Relaxed structures: SnSiO4

Films of SnSiO4 were cut with (001) or (100) faces. Each has the bulk's composition, and bare surfaces. Indices refer to the conventional cell of the ordered crystal (P-421m). The in-plane lattice was held at the bulk's, and all atoms relaxed.

The (001) surface of SnSiO4 (P-421m), 11.9 Å film, relaxed in PBEsol (GPAW):
24
Lattice="4.4769 0 0 0 4.4769 0 0 0 23.2845" pbc="T T F"
O 3.645 1.407 6.462
O 0.832 3.07 6.462
Sn 2.238 0 6.643
Si 0 2.238 7.88
O 1.3 0.938 8.118
O 3.177 3.539 8.118
O 3.551 1.313 9.241
O 0.925 3.164 9.241
Si 2.238 0 9.414
O 1.425 0.814 10.765
Sn 0 2.238 10.796
O 3.052 3.663 10.765
Sn 2.238 0 12.488
O 3.663 1.425 12.519
O 0.814 3.052 12.519
Si 0 2.238 13.87
O 1.313 0.925 14.044
O 3.164 3.551 14.044
O 3.539 1.3 15.166
O 0.938 3.177 15.166
Si 2.238 0 15.405
Sn 0 2.238 16.642
O 1.407 0.832 16.822
O 3.07 3.645 16.822
